Computed properties of TaZnGaSi (I-4m2)

TaZnGaSi was modelled from TaZnGaAl (I-4m2) by replacing Al by Si.

How was it computed?
We optimised the atoms and lattice with plane-wave r2SCAN in our DFT code, keeping the symmetry. For comparison we relaxed it with PBEsol (our DFT code).

Computing times, on virtual CPUs of a shared AMD EPYC server
Method | k-points | One run
r2SCAN (our DFT code) | 10×10×10 | 39 s on 1 CPU
PBEsol (our DFT code) | 10×10×10 | 26 s on 1 CPU
SCAN (GPAW) | 10×10×10 | not given
rMS-RPBEl (VASP) | 10×10×10 | not given
HSE06 (our DFT code) | 8×8×8 | 68 s on 2 CPUs
HISS (our DFT code) | 8×8×8 | 52 s on 2 CPUs
One run is the wall time to compute the 4-atom cell from scratch, at fixed geometry with those k-points, plus any analysis of its bands, orbitals and charges, which differs between methods.

r2SCAN: This metal's phonons change too much with the k-mesh or smearing to give. The plasma energy is the unscreened one, from the bands' slopes on the Fermi surface, which was sampled on a fine grid of its own, and not on the k-mesh. It is not the plasmon's energy, which is shifted by transitions between bands. Among metals that have been measured, Drude fits to optical data mostly come within 10% of such values for simple and noble metals. They are up to about 40% lower for transition metals and their compounds, and lower still for strongly correlated ones. The mean over directions is a root mean square. Spin-orbit coupling can matter with Ta: in tests on metals with 5d elements, it lowered the plasma energy by 5% typically and 17% at most. The resistivity is only the part that phonons cause in a perfect, ordered crystal, by the Boltzmann equation with harmonic phonons and no thermal expansion. In tests, half of 74 compounds measured 1.1 to 2 times r2SCAN's value, or 1.2 to 2.1 times PBEsol's, in part from their defects. A quarter measured more, carbides often several times as much, and a few about a third less than was computed. Spin-orbit coupling is left out, and can matter with Ta: in tests with Ta, W, Re, Ir and Pt, leaving it out put the resistivity 4 to 36% low. The mean over directions is the inverse of the mean conductivity, and is near a polycrystal's value.

Where are the atoms?
The crystal is tetragonal (I-4m2). Its primitive cell in POSCAR format:
TaZnGaSi
1.0
-3.6736 0 0
0 3.6736 0
1.8368 -1.8368 -4.4028
Si Zn Ga Ta
1 1 1 1
Direct
0.5 0.5 0
0.25 0.75 0.5
0.75 0.25 0.5
0 0 0

What does the calculation predict?
Property | r2SCAN | PBEsol
Formation energy (eV/atom) | −0.116 | −0.176
Volume per atom (Å³) | 14.85 | 14.69
Resistivity from phonons at 300 K (mean over directions), in μΩ cm | n/a | 35.6
Drude plasma energy (mean over directions), in eV | 4.31 | 4.32

It has no band gap in r2SCAN, and the states at the Fermi level are mainly Ta d. It has none in HSE06 or HISS either.

What is known of its stability?
At 0 K, r2SCAN finds an imaginary vibration in a supercell of 500 atoms, which may only come from too few k-points, though PBEsol finds no imaginary vibration in a supercell of 256 atoms.